Relaxed structures: MgZn4S5

Biaxial strain was applied to MgZn4S5 in the (0001) plane. Positive strain is tensile. Indices refer to the conventional cell of the ordered crystal (R3m). On the cubic axes of the simpler crystal in which Mg and Zn aren't told apart, (0001) is of the type {111}. The atoms and the rest of the lattice relaxed, so that the only stress is the imposed one.

MgZn4S5 (R3m), +1% biaxial strain in the (0001) plane, relaxed in LDA (VASP):
{"group": "R3m", "cell": {"a": 3.824, "c": 46.251}, "sites": [["Mg", "3a", 0, 0, 0], ["S", "3a", 0, 0, 0.1498], ["S", "3a", 0, 0, 0.3524], ["S", "3a", 0, 0, 0.5485], ["S", "3a", 0, 0, 0.7511], ["S", "3a", 0, 0, 0.9474], ["Zn", "3a", 0, 0, 0.1996], ["Zn", "3a", 0, 0, 0.4021], ["Zn", "3a", 0, 0, 0.5982], ["Zn", "3a", 0, 0, 0.8009]]}

MgZn4S5 (R3m), +2% biaxial strain in the (0001) plane, relaxed in LDA (VASP):
{"group": "R3m", "cell": {"a": 3.862, "c": 45.949}, "sites": [["Mg", "3a", 0, 0, 0.0002], ["S", "3a", 0, 0, 0.1496], ["S", "3a", 0, 0, 0.3521], ["S", "3a", 0, 0, 0.5484], ["S", "3a", 0, 0, 0.7509], ["S", "3a", 0, 0, 0.9473], ["Zn", "3a", 0, 0, 0.1998], ["Zn", "3a", 0, 0, 0.4022], ["Zn", "3a", 0, 0, 0.5985], ["Zn", "3a", 0, 0, 0.801]]}

MgZn4S5 (R3m), +3% biaxial strain in the (0001) plane, relaxed in LDA (VASP):
{"group": "R3m", "cell": {"a": 3.9, "c": 45.648}, "sites": [["Mg", "3a", 0, 0, 0.9996], ["S", "3a", 0, 0, 0.0528], ["S", "3a", 0, 0, 0.2493], ["S", "3a", 0, 0, 0.4518], ["S", "3a", 0, 0, 0.6482], ["S", "3a", 0, 0, 0.8505], ["Zn", "3a", 0, 0, 0.1988], ["Zn", "3a", 0, 0, 0.4013], ["Zn", "3a", 0, 0, 0.5977], ["Zn", "3a", 0, 0, 0.8]]}

MgZn4S5 (R3m), +3% biaxial strain in the (0001) plane, other dimensions held, relaxed in LDA (VASP):
{"group": "R3m", "cell": {"a": 3.9, "c": 46.574}, "sites": [["Mg", "3a", 0, 0, 0.9998], ["S", "3a", 0, 0, 0.0527], ["S", "3a", 0, 0, 0.249], ["S", "3a", 0, 0, 0.4516], ["S", "3a", 0, 0, 0.6478], ["S", "3a", 0, 0, 0.8503], ["Zn", "3a", 0, 0, 0.1991], ["Zn", "3a", 0, 0, 0.4017], ["Zn", "3a", 0, 0, 0.5979], ["Zn", "3a", 0, 0, 0.8003]]}
